Relaxed structures: CoPt3Ni2Al6

In CoPt3Ni2Al6, one Al atom in 12 (next to 2 Co, 2 Ni and 4 Pt) was replaced by Ga, Ge or Cd. All runs used one cell of 24 atoms, in which the atoms and the lattice relaxed.

CoPt3Ni2Al6 (C2/m), spin-polarized, not the ground state, relaxed in r2SCAN:
{"group": "C2/m", "cell": {"a": 7.278, "b": 12.636, "c": 4.216, "beta": 125.38}, "sites": [["Al", "4i", 0.2481, 0.5, 0.2481], ["Al", "8j", 0.2492, 0.3333, 0.7492], ["Co", "2a", 0, 0, 0], ["Ni", "4g", 0, 0.3293, 0], ["Pt", "2d", 0, 0.5, 0.5], ["Pt", "4h", 0, 0.1658, 0.5]]}

CoPt3Ni2Al6 (C2/m), spin-polarized, not the ground state, relaxed in PBEsol:
{"group": "C2/m", "cell": {"a": 7.219, "b": 12.662, "c": 4.22, "beta": 125.77}, "sites": [["Al", "4i", 0.2496, 0, 0.7496], ["Al", "8j", 0.2499, 0.1662, 0.2499], ["Co", "2a", 0, 0, 0], ["Ni", "4g", 0, 0.3314, 0], ["Pt", "2d", 0, 0.5, 0.5], ["Pt", "4h", 0, 0.166, 0.5]]}

Ga substituting for Al (next to 2 Co, 2 Ni and 4 Pt) in CoPt3Ni2Al6 (C2/m), 1 in 12, spin-polarized, not the ground state, relaxed in r2SCAN:
24
Lattice="4.2166 5.9368 0 4.2179 -5.9377 0 -2.1083 -2.9684 -6.3237" pbc="T T T"
Ni 4.217 -5.932 -4.163
Al 2.114 -4.457 -4.208
Pt 0 -2.957 -4.21
Pt 4.218 -2.968 -4.228
Al 2.11 -1.48 -4.216
Al 6.325 -1.479 -4.217
Ni 4.218 0 -4.168
Al 2.104 1.479 -4.21
Ni 2.11 -2.969 -2.156
Ni 6.325 -2.964 -2.161
Al 4.217 -4.447 -2.107
Al -0.004 -1.49 -2.114
Al 4.222 -1.489 -2.116
Pt 2.109 0.011 -2.113
Pt 6.326 0 -2.096
Al 4.219 1.488 -2.108
Pt 4.234 -2.98 0
Ga 2.109 -1.5 0
Al 6.326 -1.493 0
Co 0.009 -0.008 0
Co 4.209 -0.008 0
Al 2.109 1.504 0
Al 6.325 1.486 0
Pt 4.2 2.957 0

Ga substituting for Al (next to 2 Co, 2 Ni and 4 Pt) in CoPt3Ni2Al6 (C2/m), 1 in 12, spin-polarized, not the ground state, relaxed in PBEsol:
24
Lattice="4.2248 5.8538 0 4.2252 -5.8541 0 -2.1124 -2.9269 -6.3388" pbc="T T T"
Ni 4.225 -5.847 -4.2
Al 2.117 -4.388 -4.225
Pt 0 -2.918 -4.215
Pt 4.226 -2.924 -4.235
Al 2.113 -1.467 -4.233
Al 6.337 -1.463 -4.233
Ni 4.225 0 -4.207
Al 2.108 1.464 -4.227
Al 4.225 -4.39 -2.106
Ni 2.113 -2.927 -2.132
Ni 6.337 -2.921 -2.139
Al -0.004 -1.462 -2.112
Al 4.23 -1.461 -2.114
Pt 2.112 0.009 -2.123
Pt 6.338 0.003 -2.104
Al 4.225 1.46 -2.106
Pt 4.243 -2.936 0
Ga 2.112 -1.465 0
Al 6.338 -1.457 0
Co 0.01 -0.009 0
Co 4.215 -0.01 0
Al 2.113 1.465 0
Al 6.337 1.454 0
Pt 4.207 2.916 0

Ge substituting for Al (next to 2 Co, 2 Ni and 4 Pt) in CoPt3Ni2Al6 (C2/m), 1 in 12, spin-polarized, not the ground state, relaxed in r2SCAN:
24
Lattice="4.2383 5.899 0 4.2396 -5.9 0 -2.1191 -2.9495 -6.3489" pbc="T T T"
Pt 4.241 -2.952 -4.254
Ni 4.234 -5.899 -4.187
Al 2.142 -4.421 -4.196
Pt 0 -2.941 -4.247
Al 2.123 -1.474 -4.225
Al 6.356 -1.47 -4.236
Ni 4.244 0.029 -4.249
Al 2.097 1.463 -4.204
Ni 6.353 -2.949 -2.162
Al 4.261 -1.471 -2.153
Al 4.237 -4.419 -2.113
Ni 2.125 -2.92 -2.1
Al -0.022 -1.486 -2.145
Pt 2.119 0.008 -2.102
Pt 6.36 -0.003 -2.095
Al 4.242 1.475 -2.124
Pt 4.249 -2.955 0
Ge 2.12 -1.489 0
Al 6.359 -1.488 0
Co 0.031 -0.03 0
Co 4.209 -0.025 0
Al 6.358 1.449 0
Al 2.119 1.525 0
Pt 4.228 2.936 0

Ge substituting for Al (next to 2 Co, 2 Ni and 4 Pt) in CoPt3Ni2Al6 (C2/m), 1 in 12, spin-polarized, not the ground state, relaxed in PBEsol:
24
Lattice="4.2376 5.8291 0 4.2399 -5.8307 0 -2.1188 -2.9145 -6.3637" pbc="T T T"
Pt 4.242 -2.916 -4.261
Al 6.355 -1.456 -4.251
Ni 4.237 0.026 -4.306
Ni 4.238 -5.825 -4.226
Al 2.138 -4.365 -4.212
Pt -0.001 -2.902 -4.239
Al 2.123 -1.465 -4.24
Al 2.101 1.455 -4.226
Al 4.256 -1.45 -2.152
Al 4.237 -4.371 -2.113
Ni 2.118 -2.889 -2.058
Ni 6.357 -2.91 -2.137
Al -0.018 -1.459 -2.138
Pt 2.118 0.012 -2.125
Pt 6.361 -0.001 -2.102
Al 4.242 1.449 -2.123
Pt 4.253 -2.923 0
Al 6.36 -1.456 0
Ge 2.12 -1.446 0
Co 0.055 -0.038 0
Co 4.186 -0.038 0
Al 6.359 1.418 0
Al 2.119 1.486 0
Pt 4.226 2.897 0

Cd substituting for Al (next to 2 Co, 2 Ni and 4 Pt) in CoPt3Ni2Al6 (C2/m), 1 in 12, spin-polarized, not the ground state, relaxed in r2SCAN:
24
Lattice="4.2303 6.0021 0 4.2331 -6.0041 0 -2.1151 -3.0011 -6.3528" pbc="T T T"
Al 2.106 -4.523 -4.255
Al 2.125 1.518 -4.269
Ni 4.227 -5.977 -4.177
Pt 4.233 -2.996 -4.244
Al 2.126 -1.492 -4.234
Al 6.339 -1.487 -4.225
Pt -0.005 -2.923 -4.137
Ni 4.246 -0.071 -4.08
Ni 2.131 -3.072 -2.272
Ni 6.342 -2.976 -2.176
Pt 2.11 0.078 -2.216
Al 4.224 -4.488 -2.128
Al 0.01 -1.483 -2.083
Al 4.222 -1.522 -2.097
Pt 6.349 0.005 -2.109
Al 4.241 1.509 -2.119
Pt 4.362 -3.068 0
Cd 2.112 -1.55 0
Al 6.351 -1.49 0
Co 4.288 0.03 0
Co 8.403 0.036 0
Al 2.111 1.438 0
Al 6.349 1.539 0
Pt 4.1 2.925 0

Cd substituting for Al (next to 2 Co, 2 Ni and 4 Pt) in CoPt3Ni2Al6 (C2/m), 1 in 12, spin-polarized, not the ground state, relaxed in PBEsol:
24
Lattice="4.2512 5.876 0 4.2559 -5.8793 0 -2.1256 -2.938 -6.38" pbc="T T T"
Al 2.12 -4.415 -4.295
Al 2.139 -1.47 -4.28
Al 6.378 -1.467 -4.253
Al 2.138 1.491 -4.303
Ni 4.245 -5.859 -4.207
Pt 4.26 -2.929 -4.248
Pt -0.001 -2.879 -4.135
Ni 4.286 -0.055 -4.093
Ni 2.16 -2.993 -2.287
Ni 6.37 -2.921 -2.173
Pt 2.124 0.058 -2.245
Al 4.252 -4.405 -2.127
Al 4.245 -1.477 -2.085
Al 0.012 -1.447 -2.077
Pt 6.386 0.009 -2.132
Al 4.264 1.468 -2.1
Pt 4.383 -3 0
Cd 2.118 -1.511 0
Al 6.373 -1.437 0
Co 4.332 0.033 0
Co 8.416 0.032 0
Al 2.116 1.374 0
Al 6.374 1.501 0
Pt 4.098 2.877 0
